Relaxed structures: SnGeSi4

In SnGeSi4, every Sn atom was replaced by C or Pb. Each began in the structure of SnGeSi4, and the atoms and the lattice relaxed within its symmetry.

SnGeSi4 (P3m1), relaxed in RPBE (GPAW):
{"group": "P3m1", "cell": {"a": 4.068, "c": 9.985}, "sites": [["Ge", "1b", "1/3", "2/3", 0.8165], ["Si", "1a", 0, 0, 0.4985], ["Si", "1a", 0, 0, 0.7372], ["Si", "1c", "2/3", "1/3", 0.1868], ["Si", "1c", "2/3", "1/3", 0.4245], ["Sn", "1b", "1/3", "2/3", 0.0864]]}

CGeSi4 (P3m1), relaxed in PBE (VASP):
{"group": "P3m1", "cell": {"a": 3.645, "c": 9.13}, "sites": [["C", "1b", "1/3", "2/3", 0.0849], ["Ge", "1b", "1/3", "2/3", 0.8628], ["Si", "1a", 0, 0, 0.4998], ["Si", "1a", 0, 0, 0.7565], ["Si", "1c", "2/3", "1/3", 0.1439], ["Si", "1c", "2/3", "1/3", 0.4022]]}

CGeSi4 (P3m1), relaxed in RPBE (GPAW):
{"group": "P3m1", "cell": {"a": 3.681, "c": 9.191}, "sites": [["C", "1b", "1/3", "2/3", 0.0852], ["Ge", "1b", "1/3", "2/3", 0.8625], ["Si", "1a", 0, 0, 0.4993], ["Si", "1a", 0, 0, 0.7562], ["Si", "1c", "2/3", "1/3", 0.1442], ["Si", "1c", "2/3", "1/3", 0.4026]]}

PbGeSi4 (P3m1), relaxed in RPBE (GPAW):
{"group": "P3m1", "cell": {"a": 4.103, "c": 10.14}, "sites": [["Ge", "1b", "1/3", "2/3", 0.8109], ["Pb", "1b", "1/3", "2/3", 0.0847], ["Si", "1a", 0, 0, 0.499], ["Si", "1a", 0, 0, 0.7345], ["Si", "1c", "2/3", "1/3", 0.1937], ["Si", "1c", "2/3", "1/3", 0.4272]]}
